Relaxed structures: TiGeSiO6

In TiGeSiO6, every Ti atom was replaced by Zr, Sn or Hf. Each began in the structure of TiGeSiO6, and the atoms and the lattice relaxed within its symmetry.

SnGeSiO6 (P2), unstable to distortion according to a learned potential, relaxed in r2SCAN (VASP):
{"group": "P2", "cell": {"a": 5.344, "b": 5.994, "c": 5.495, "beta": 118.18}, "sites": [["Ge", "1b", 0, 0.0069, 0.5], ["O", "2e", 0.1657, 0.8445, 0.7953], ["O", "2e", 0.2331, 0.1737, 0.4479], ["O", "2e", 0.4, 0.4819, 0.2283], ["Si", "1d", 0.5, 0.3287, 0.5], ["Sn", "1c", 0.5, 0.6643, 0]]}

ZrGeSiO6 (P2), held on the lattice of TiGeSiO6, relaxed in r2SCAN (VASP):
{"group": "P2", "cell": {"a": 5.276, "b": 5.931, "c": 5.423, "beta": 118.11}, "sites": [["Ge", "1b", 0, 0.008, 0.5], ["O", "2e", 0.1611, 0.8461, 0.7946], ["O", "2e", 0.2319, 0.1734, 0.4458], ["O", "2e", 0.397, 0.4808, 0.2291], ["Si", "1d", 0.5, 0.3261, 0.5], ["Zr", "1c", 0.5, 0.6653, 0]]}

ZrGeSiO6 (P2), held on the lattice of TiGeSiO6, relaxed in PBEsol (VASP):
{"group": "P2", "cell": {"a": 5.287, "b": 5.937, "c": 5.432, "beta": 118.14}, "sites": [["Ge", "1b", 0, 0.0088, 0.5], ["O", "2e", 0.1637, 0.8468, 0.7945], ["O", "2e", 0.2272, 0.1729, 0.4363], ["O", "2e", 0.4003, 0.4804, 0.2287], ["Si", "1d", 0.5, 0.3251, 0.5], ["Zr", "1c", 0.5, 0.6659, 0]]}
